Computed properties of RhCo2 (P3m1)

The starting structure is that of Co (P6_3/mmc), with 1/3 of the Co replaced by Rh in one ordered arrangement.

The geometry is from PBEsol (VASP, 450 eV cutoff) under symmetry constraints. Values from the machine-learned potential PET-OMat-S follow a separate relaxation.

Computing times, on virtual CPUs of a shared server
Method | k-points | Work | Runs | Total CPU time
PBEsol (VASP) | 8×8×1 or 13×13×1 | 3 cells of 12 to 36 atoms, relaxed | 19 | 19 h
PET-OMat-S | n/a | 3 cells of 12 to 36 atoms, relaxed, some with phonons and elastic constants | 58 | under 20 s
This crystal was computed as one of a series. A total includes any relaxation, mostly from another method's geometry, and further runs for band edges, spin states, other properties or references, whose cells and meshes can differ.

The density of states is a broadened average over interpolated bands, and can be 20% or more from the value at the Fermi level itself. The spins were started parallel, and another order may lie lower.

The crystal is trigonal (P3m1). Its primitive cell in POSCAR format:
RhCo2
1.0
2.5741 0 0
-1.287 2.2292 0
0 0 24.374
Co Rh
8 4
Direct
0.6667 0.3333 0.0455
0 0 0.1245
0.6667 0.3333 0.2031
0 0 0.4658
0.6667 0.3333 0.5439
0 0 0.624
0.6667 0.3333 0.7022
0.6667 0.3333 0.8741
0 0 0.2881
0.6667 0.3333 0.3807
0 0 0.7884
0 0 0.9596

At 0 K, PET-OMat-S finds no imaginary vibration at the zone centre. In PBEsol it is unstable against its elements.

Property | Method and value
Formation energy (eV/atom) | PBEsol gives 0.074, PET-OMat-S gives 0.048
Bulk modulus (GPa) | PET-OMat-S gives 172
Density of states within 0.4 eV of E_F (states/eV per atom) | PBEsol gives 1.18